Relaxed structures: GaTeCl

Sheets with different numbers of (010) layers were taken from layered GaTeCl, stacked as in the bulk. Each sheet stands free in vacuum, and its atoms and in-plane lattice relaxed.

GaTeCl (Pnnm), relaxed in r2SCAN+D3(BJ) (VASP):
{"group": "Pnnm", "cell": {"a": 5.849, "b": 14.428, "c": 4.089}, "sites": [["Cl", "4g", 0.2398, 0.9268, 0.5], ["Ga", "4g", 0.0146, 0.3124, 0], ["Te", "4g", 0.2399, 0.1547, 0]]}
